Relaxed structures: Ti2NbSn

In Ti2NbSn, one Sn atom in 8 was replaced by Ge or As. All runs used one cell of 32 atoms, in which the atoms and the lattice relaxed.

Ti2NbSn (P42/mmc), relaxed in r2SCAN:
{"group": "P4_2/mmc", "cell": {"a": 5.287, "c": 5.192}, "sites": [["Nb", "2f", 0.5, 0.5, 0.25], ["Sn", "2c", 0, 0.5, 0], ["Ti", "4j", 0, 0.2467, 0.5]]}

Ti2NbSn (P42/mmc), relaxed in PBEsol:
{"group": "P4_2/mmc", "cell": {"a": 5.231, "c": 5.16}, "sites": [["Nb", "2f", 0.5, 0.5, 0.25], ["Sn", "2c", 0, 0.5, 0], ["Ti", "4j", 0, 0.2472, 0.5]]}

Ti2NbSn (P42/mmc), relaxed in HSE06:
{"group": "P4_2/mmc", "cell": {"a": 5.3, "c": 5.127}, "sites": [["Nb", "2f", 0.5, 0.5, 0.25], ["Sn", "2c", 0, 0.5, 0], ["Ti", "4j", 0, 0.2427, 0.5]]}

Ge substituting for Sn in Ti2NbSn (P42/mmc), 1 in 8, relaxed in r2SCAN:
{"group": "Immm", "cell": {"a": 10.372, "b": 10.502, "c": 10.535}, "sites": [["Ge", "2d", 0, 0.5, 0], ["Nb", "8m", 0.122, 0.5, 0.2403], ["Nb", "8m", 0.1253, 0, 0.2482], ["Sn", "2a", 0, 0, 0], ["Sn", "2b", 0, 0.5, 0.5], ["Sn", "2c", 0, 0, 0.5], ["Sn", "8k", 0.25, 0.25, 0.25], ["Ti", "8l", 0, 0.2479, 0.3752], ["Ti", "8l", 0, 0.2582, 0.1213], ["Ti", "8n", 0.2421, 0.3751, 0], ["Ti", "8n", 0.2487, 0.1262, 0]]}

Ge substituting for Sn in Ti2NbSn (P42/mmc), 1 in 8, relaxed in PBEsol:
{"group": "Immm", "cell": {"a": 10.305, "b": 10.389, "c": 10.429}, "sites": [["Ge", "2d", 0, 0.5, 0], ["Nb", "8m", 0.1219, 0.5, 0.241], ["Nb", "8m", 0.1248, 0, 0.2484], ["Sn", "2a", 0, 0, 0], ["Sn", "2b", 0, 0.5, 0.5], ["Sn", "2c", 0, 0, 0.5], ["Sn", "8k", 0.25, 0.25, 0.25], ["Ti", "8l", 0, 0.2486, 0.3749], ["Ti", "8l", 0, 0.2577, 0.1213], ["Ti", "8n", 0.2426, 0.3754, 0], ["Ti", "8n", 0.2493, 0.1261, 0]]}

Ge substituting for Sn in Ti2NbSn (P42/mmc), 1 in 8, relaxed in HSE06:
{"group": "Immm", "cell": {"a": 10.334, "b": 10.497, "c": 10.53}, "sites": [["Ge", "2c", 0, 0, 0.5], ["Nb", "8n", 0.1238, 0.2341, 0.5], ["Nb", "8n", 0.1262, 0.2472, 0], ["Sn", "2a", 0, 0, 0], ["Sn", "2b", 0, 0.5, 0.5], ["Sn", "2d", 0, 0.5, 0], ["Sn", "8k", 0.25, 0.25, 0.25], ["Ti", "8l", 0, 0.1224, 0.2636], ["Ti", "8l", 0, 0.3777, 0.2413], ["Ti", "8m", 0.2386, 0, 0.3723], ["Ti", "8m", 0.2459, 0, 0.1243]]}

As substituting for Sn in Ti2NbSn (P42/mmc), 1 in 8, relaxed in r2SCAN:
{"group": "Immm", "cell": {"a": 10.38, "b": 10.485, "c": 10.527}, "sites": [["As", "2d", 0, 0.5, 0], ["Nb", "8m", 0.1222, 0.5, 0.2396], ["Nb", "8m", 0.1248, 0, 0.2481], ["Sn", "2a", 0, 0, 0], ["Sn", "2b", 0, 0.5, 0.5], ["Sn", "2c", 0, 0, 0.5], ["Sn", "8k", 0.25, 0.25, 0.25], ["Ti", "8l", 0, 0.2464, 0.3752], ["Ti", "8l", 0, 0.2604, 0.1215], ["Ti", "8n", 0.2409, 0.375, 0], ["Ti", "8n", 0.249, 0.1259, 0]]}

As substituting for Sn in Ti2NbSn (P42/mmc), 1 in 8, relaxed in PBEsol:
{"group": "Immm", "cell": {"a": 10.312, "b": 10.372, "c": 10.422}, "sites": [["As", "2d", 0, 0.5, 0], ["Nb", "8m", 0.1221, 0.5, 0.24], ["Nb", "8m", 0.1242, 0, 0.2482], ["Sn", "2a", 0, 0, 0], ["Sn", "2b", 0, 0.5, 0.5], ["Sn", "2c", 0, 0, 0.5], ["Sn", "8k", 0.25, 0.25, 0.25], ["Ti", "8l", 0, 0.2473, 0.3748], ["Ti", "8l", 0, 0.26, 0.1214], ["Ti", "8n", 0.2412, 0.3752, 0], ["Ti", "8n", 0.2496, 0.1256, 0]]}

As substituting for Sn in Ti2NbSn (P42/mmc), 1 in 8, relaxed in HSE06:
{"group": "Immm", "cell": {"a": 10.347, "b": 10.493, "c": 10.494}, "sites": [["As", "2d", 0, 0.5, 0], ["Nb", "8m", 0.123, 0.5, 0.2348], ["Nb", "8m", 0.1258, 0, 0.2471], ["Sn", "2a", 0, 0, 0], ["Sn", "2b", 0, 0.5, 0.5], ["Sn", "2c", 0, 0, 0.5], ["Sn", "8k", 0.25, 0.25, 0.25], ["Ti", "8l", 0, 0.2412, 0.3772], ["Ti", "8l", 0, 0.2649, 0.1223], ["Ti", "8n", 0.2364, 0.3733, 0], ["Ti", "8n", 0.2462, 0.1246, 0]]}
